Relaxed structures: CdZn2Se3

One point defect at a time was put into CdZn2Se3: Se vacancy (next to 2 Cd and 2 Zn); Zn-on-Cd antisite; Cd interstitial. The perfect cell has 30 atoms. Its lattice was held, and the atoms relaxed.

CdZn2Se3 (I-4m2), relaxed in HSE06 (our DFT code):
{"group": "I-4m2", "cell": {"a": 4.119, "c": 17.681}, "sites": [["Cd", "2a", 0, 0, 0], ["Se", "2d", 0, 0.5, 0.75], ["Se", "4f", 0, 0.5, 0.0932], ["Zn", "4e", 0, 0, 0.3286]]}

CdZn2Se3 (I-4m2), relaxed in LDA (CP2K):
{"group": "I-4m2", "cell": {"a": 4.041, "c": 17.349}, "sites": [["Cd", "2a", 0, 0, 0], ["Se", "2d", 0, 0.5, 0.75], ["Se", "4f", 0, 0.5, 0.0939], ["Zn", "4e", 0, 0, 0.3284]]}

A neutral Se vacancy (next to 2 Cd and 2 Zn) in CdZn2Se3 (I-4m2), 30-atom cell, relaxed in HSE06 (our DFT code):
29
Lattice="-4.1187 -8.2375 0 -8.2375 4.1187 0 -2.0594 6.1781 -8.8404" pbc="T T T"
Cd -5.512 2.059 -8.573
Cd -10.963 6.178 -8.573
Se -12.302 1.995 -7.311
Se -7.987 2.075 -7.302
Se -8.488 6.162 -7.302
Se -4.173 6.243 -7.311
Zn -12.346 -0.066 -5.895
Zn -8.248 0.066 -5.895
Zn -8.237 4.119 -5.936
Zn -4.111 -0.425 -5.61
Zn -4.127 4.543 -5.61
Se -10.297 0 -4.479
Se -10.267 4.115 -4.454
Se -6.208 4.122 -4.454
Se -6.172 -4.108 -4.443
Se -6.184 -0.011 -4.443
Zn -10.307 -2.052 -3.008
Zn -10.287 2.052 -3.008
Zn -6.184 2.059 -3.011
Zn -2.054 2.059 -3.011
Zn -6.178 -2.059 -2.949
Se -4.119 2.059 -1.654
Se -4.115 -6.087 -1.639
Se -4.103 -2.146 -1.625
Se -8.254 -1.973 -1.625
Se -8.241 1.969 -1.639
Cd -8.05 -4.066 -0.056
Cd -4.306 -0.053 -0.056
Cd -8.237 4.119 -0.134

A neutral Se vacancy (next to 2 Cd and 2 Zn) in CdZn2Se3 (I-4m2), 30-atom cell, relaxed in PBEsol (our DFT code):
29
Lattice="-4.0725 -8.145 0 -8.145 4.0725 0 -2.0363 6.1088 -8.7385" pbc="T T T"
Cd -5.443 2.034 -8.43
Cd -10.847 6.111 -8.43
Se -12.161 1.974 -7.235
Se -7.891 2.049 -7.214
Se -8.399 6.096 -7.214
Se -4.129 6.171 -7.235
Zn -8.145 4.073 -5.861
Zn -12.207 -0.055 -5.824
Zn -8.155 0.055 -5.824
Zn -4.061 -0.388 -5.572
Zn -4.084 4.46 -5.572
Se -6.102 -4.063 -4.395
Se -10.181 0 -4.428
Se -6.116 -0.01 -4.395
Se -10.147 4.071 -4.397
Se -6.143 4.074 -4.397
Zn -10.182 -2.028 -2.977
Zn -10.181 2.028 -2.977
Zn -6.123 2.033 -2.977
Zn -2.022 2.04 -2.977
Zn -6.109 -2.036 -2.924
Se -4.06 -5.993 -1.614
Se -4.059 -2.153 -1.6
Se -8.159 -1.919 -1.6
Se -8.157 1.921 -1.614
Se -4.073 2.036 -1.645
Cd -7.956 -4.013 -0.065
Cd -4.261 -0.06 -0.065
Cd -8.145 4.073 -0.148

A neutral Se vacancy (next to 2 Cd and 2 Zn) in CdZn2Se3 (I-4m2), 30-atom cell, relaxed in r2SCAN (our DFT code):
29
Lattice="-4.0956 -8.1912 0 -8.1912 4.0956 0 -2.0478 6.1434 -8.8136" pbc="T T T"
Cd -5.471 2.047 -8.513
Cd -10.911 6.145 -8.513
Se -12.23 1.987 -7.285
Se -7.94 2.063 -7.268
Se -8.442 6.129 -7.268
Se -4.153 6.205 -7.285
Zn -12.277 -0.06 -5.873
Zn -8.201 0.06 -5.873
Zn -8.191 4.096 -5.909
Zn -4.084 -0.416 -5.597
Zn -4.107 4.511 -5.597
Se -10.239 0 -4.469
Se -6.14 -4.086 -4.435
Se -6.147 -0.01 -4.435
Se -10.208 4.092 -4.438
Se -6.174 4.099 -4.438
Zn -10.246 -2.037 -3.002
Zn -10.232 2.037 -3.002
Zn -6.154 2.046 -3.007
Zn -2.037 2.05 -3.007
Zn -6.143 -2.048 -2.949
Se -4.096 2.048 -1.665
Se -4.091 -6.039 -1.64
Se -4.082 -2.151 -1.627
Se -8.205 -1.945 -1.627
Se -8.196 1.944 -1.64
Cd -7.999 -4.038 -0.064
Cd -4.288 -0.057 -0.064
Cd -8.191 4.096 -0.143

A neutral Se vacancy (next to 2 Cd and 2 Zn) in CdZn2Se3 (I-4m2), 30-atom cell, relaxed in LDA (CP2K):
29
Lattice="-4.0408 -8.0815 0 -8.0815 4.0408 0 -2.0204 6.0611 -8.6743" pbc="T T T"
Cd -5.403 2.017 -8.352
Cd -10.76 6.065 -8.352
Se -12.065 1.963 -7.179
Se -7.834 2.031 -7.153
Se -8.329 6.05 -7.153
Se -4.098 6.118 -7.179
Zn -12.114 -0.048 -5.775
Zn -8.09 0.048 -5.775
Zn -8.082 4.041 -5.807
Zn -4.027 -0.339 -5.563
Zn -4.055 4.38 -5.563
Se -6.058 -4.032 -4.365
Se -10.102 0 -4.393
Se -6.065 -0.009 -4.365
Se -10.069 4.044 -4.364
Se -6.094 4.037 -4.364
Zn -10.097 -2.015 -2.959
Zn -10.106 2.015 -2.959
Zn -6.081 2.013 -2.957
Zn -2.001 2.028 -2.957
Zn -6.061 -2.02 -2.908
Se -4.023 -5.941 -1.6
Se -4.028 -2.146 -1.586
Se -8.095 -1.895 -1.586
Se -8.1 1.9 -1.6
Se -4.041 2.02 -1.641
Cd -7.898 -3.983 -0.067
Cd -4.224 -0.057 -0.067
Cd -8.082 4.041 -0.144

A neutral Zn-on-Cd antisite in CdZn2Se3 (I-4m2), 30-atom cell, relaxed in HSE06 (our DFT code):
{"group": "I-4", "cell": {"a": 9.21, "c": 17.681}, "sites": [["Cd", "8g", 0.105, 0.6995, 0.5], ["Se", "2c", 0, 0.5, 0.25], ["Se", "4f", 0, 0.5, 0.5927], ["Se", "8g", 0.0947, 0.1884, 0.0885], ["Se", "8g", 0.0974, 0.2019, 0.4071], ["Se", "8g", 0.1021, 0.2008, 0.749], ["Zn", "2a", 0, 0, 0], ["Zn", "4e", 0, 0, 0.329], ["Zn", "8g", 0.0974, 0.7026, 0.8299], ["Zn", "8g", 0.0982, 0.7018, 0.1702]]}

A neutral Zn-on-Cd antisite in CdZn2Se3 (I-4m2), 30-atom cell, relaxed in PBEsol (our DFT code):
{"group": "I-4", "cell": {"a": 9.106, "c": 17.477}, "sites": [["Cd", "8g", 0.1051, 0.6996, 0.5], ["Se", "2c", 0, 0.5, 0.25], ["Se", "4f", 0, 0.5, 0.5932], ["Se", "8g", 0.0946, 0.1878, 0.0888], ["Se", "8g", 0.0973, 0.2021, 0.4066], ["Se", "8g", 0.1023, 0.2008, 0.7489], ["Zn", "2a", 0, 0, 0], ["Zn", "4e", 0, 0, 0.3287], ["Zn", "8g", 0.0974, 0.7028, 0.8298], ["Zn", "8g", 0.0977, 0.7019, 0.1703]]}

A neutral Zn-on-Cd antisite in CdZn2Se3 (I-4m2), 30-atom cell, relaxed in r2SCAN (our DFT code):
{"group": "I-4", "cell": {"a": 9.158, "c": 17.627}, "sites": [["Cd", "8g", 0.1053, 0.6996, 0.5001], ["Se", "2c", 0, 0.5, 0.25], ["Se", "4f", 0, 0.5, 0.5935], ["Se", "8g", 0.0944, 0.1876, 0.0889], ["Se", "8g", 0.0971, 0.2021, 0.4063], ["Se", "8g", 0.1023, 0.2008, 0.7489], ["Zn", "2a", 0, 0, 0], ["Zn", "4e", 0, 0, 0.3286], ["Zn", "8g", 0.0973, 0.7028, 0.8296], ["Zn", "8g", 0.0979, 0.7019, 0.1704]]}

A neutral Zn-on-Cd antisite in CdZn2Se3 (I-4m2), 30-atom cell, relaxed in LDA (CP2K):
{"group": "I-4", "cell": {"a": 9.035, "c": 17.349}, "sites": [["Cd", "8g", 0.1049, 0.6997, 0.5], ["Se", "2c", 0, 0.5, 0.25], ["Se", "4f", 0, 0.5, 0.5934], ["Se", "8g", 0.0945, 0.1876, 0.0888], ["Se", "8g", 0.0974, 0.2021, 0.4063], ["Se", "8g", 0.1023, 0.2008, 0.749], ["Zn", "2a", 0, 0, 0], ["Zn", "4e", 0, 0, 0.3286], ["Zn", "8g", 0.0974, 0.702, 0.1704], ["Zn", "8g", 0.0976, 0.7029, 0.8297]]}

A neutral Cd interstitial in CdZn2Se3 (I-4m2), 30-atom cell, relaxed in HSE06 (our DFT code):
{"group": "I-4", "cell": {"a": 9.21, "c": 17.681}, "sites": [["Cd", "2a", 0, 0, 0], ["Cd", "2b", 0, 0, 0.5], ["Cd", "8g", 0.1012, 0.694, 0.4997], ["Se", "2c", 0, 0.5, 0.25], ["Se", "4f", 0, 0.5, 0.5944], ["Se", "8g", 0.0944, 0.1979, 0.747], ["Se", "8g", 0.1067, 0.1949, 0.0931], ["Se", "8g", 0.1115, 0.2219, 0.4009], ["Zn", "4e", 0, 0, 0.3326], ["Zn", "8g", 0.0836, 0.7111, 0.177], ["Zn", "8g", 0.0998, 0.6978, 0.8274]]}

A neutral Cd interstitial in CdZn2Se3 (I-4m2), 30-atom cell, relaxed in PBEsol (our DFT code):
{"group": "I-4", "cell": {"a": 9.106, "c": 17.477}, "sites": [["Cd", "2a", 0, 0, 0], ["Cd", "2b", 0, 0, 0.5], ["Cd", "8g", 0.1, 0.6949, 0.4999], ["Se", "2c", 0, 0.5, 0.25], ["Se", "4f", 0, 0.5, 0.5952], ["Se", "8g", 0.094, 0.1971, 0.7464], ["Se", "8g", 0.1074, 0.1951, 0.0932], ["Se", "8g", 0.1121, 0.2227, 0.4004], ["Zn", "4e", 0, 0, 0.3346], ["Zn", "8g", 0.0822, 0.7126, 0.1776], ["Zn", "8g", 0.0994, 0.6981, 0.8269]]}

A neutral Cd interstitial in CdZn2Se3 (I-4m2), 30-atom cell, relaxed in r2SCAN (our DFT code):
{"group": "I-4", "cell": {"a": 9.158, "c": 17.627}, "sites": [["Cd", "2a", 0, 0, 0], ["Cd", "2b", 0, 0, 0.5], ["Cd", "8g", 0.1004, 0.6946, 0.4997], ["Se", "2c", 0, 0.5, 0.25], ["Se", "4f", 0, 0.5, 0.5953], ["Se", "8g", 0.0941, 0.1974, 0.7465], ["Se", "8g", 0.1072, 0.1949, 0.0937], ["Se", "8g", 0.1123, 0.2229, 0.4], ["Zn", "4e", 0, 0, 0.3337], ["Zn", "8g", 0.0828, 0.712, 0.1777], ["Zn", "8g", 0.0994, 0.6979, 0.8269]]}

A neutral Cd interstitial in CdZn2Se3 (I-4m2), 30-atom cell, relaxed in LDA (CP2K):
{"group": "I-4", "cell": {"a": 9.035, "c": 17.349}, "sites": [["Cd", "2a", 0, 0, 0], ["Cd", "2b", 0, 0, 0.5], ["Cd", "8g", 0.0999, 0.6945, 0.5], ["Se", "2c", 0, 0.5, 0.25], ["Se", "4f", 0, 0.5, 0.5957], ["Se", "8g", 0.0938, 0.1968, 0.7461], ["Se", "8g", 0.1075, 0.195, 0.0934], ["Se", "8g", 0.1126, 0.2235, 0.4], ["Zn", "4e", 0, 0, 0.3353], ["Zn", "8g", 0.0818, 0.713, 0.1779], ["Zn", "8g", 0.0994, 0.6981, 0.8266]]}
